SbAs3Se6 (P21/m)

The starting structure is a calculated one from the Alexandria database (agm006038984).

We optimised the atoms and lattice with plane-wave HSE06+D3 in VASP, keeping the symmetry. For comparison we relaxed it with r2SCAN+D3(BJ) (VASP) and the machine-learned potential PET-OMAD-S+D3(BJ).

Computing times, on virtual CPUs of a shared AMD EPYC server
Method | k-points | One run
HSE06+D3 (VASP) | 1×3×1 | not given
r2SCAN+D3(BJ) (VASP) | 2×6×2 | not given
HLE17 (VASP) | 2×6×2 | not given
GLLB-SC (GPAW) | 2×6×2 | 4.3 min on 4 CPUs
MN15 (VASP) | 1×3×1 | not given
PET-OMAD-S+D3(BJ) | n/a | under 1 s on 1 CPU
One run is the wall time to compute the 20-atom cell from scratch, at fixed geometry with those k-points, plus any analysis of its bands, orbitals and charges, which differs between methods. Semilocal runs correct the energies, forces and stresses of HSE06+D3 (VASP) for a coarse k-mesh, and a single run's time leaves them out.

Spin-orbit coupling is left out of the properties listed below, though the crystal holds Sb. HSE06+D3 (VASP): In tests on layered crystals, this functional mostly had a layer's own lattice within 1%, but put the layers 2 to 3% too far apart. The HSE06+D3 k-mesh is coarse, which can put its gap about 0.1 eV off.

data_SbAs3Se6
_symmetry_space_group_name_H-M 'P21/m'
_symmetry_Int_Tables_number 11
_cell_length_a 11.582
_cell_length_b 3.787
_cell_length_c 12.124
_cell_angle_alpha 90
_cell_angle_beta 107.38
_cell_angle_gamma 90
loop_
_atom_site_label
_atom_site_fract_x
_atom_site_fract_y
_atom_site_fract_z
As1 0.6347 0.25 0.0544
As2 0.4115 0.25 0.3688
As3 0.0874 0.25 0.8486
Se1 0.8608 0.25 0.011
Se2 0.2536 0.75 0.2963
Se3 0.4387 0.25 0.103
Se4 0.3953 0.25 0.5601
Se5 0.2645 0.25 0.785
Se6 0.0164 0.25 0.369
Sb1 0.1682 0.75 0.4771

Property | Method and value
Band gap (eV) | HSE06+D3 gives 0.92, r2SCAN+D3(BJ) gives 0.63
Formation energy (eV/atom) | r2SCAN+D3(BJ) gives −0.146, PET-OMAD-S+D3(BJ) gives −0.134
Volume per atom (Å³) | HSE06+D3 gives 25.38, r2SCAN+D3(BJ) gives 25.50, PET-OMAD-S+D3(BJ) gives 22.62
Bulk modulus (GPa) | PET-OMAD-S+D3(BJ) gives 42

In HSE06+D3 the gap is indirect. MN15 typically makes a semiconductor's gap 1.1 eV too wide. The hybrid MN15 in the program VASP disagrees on the band gap, giving 2.32 eV.

At 0 K, PET-OMAD-S+D3(BJ) finds no imaginary vibration in a supercell of 80 atoms.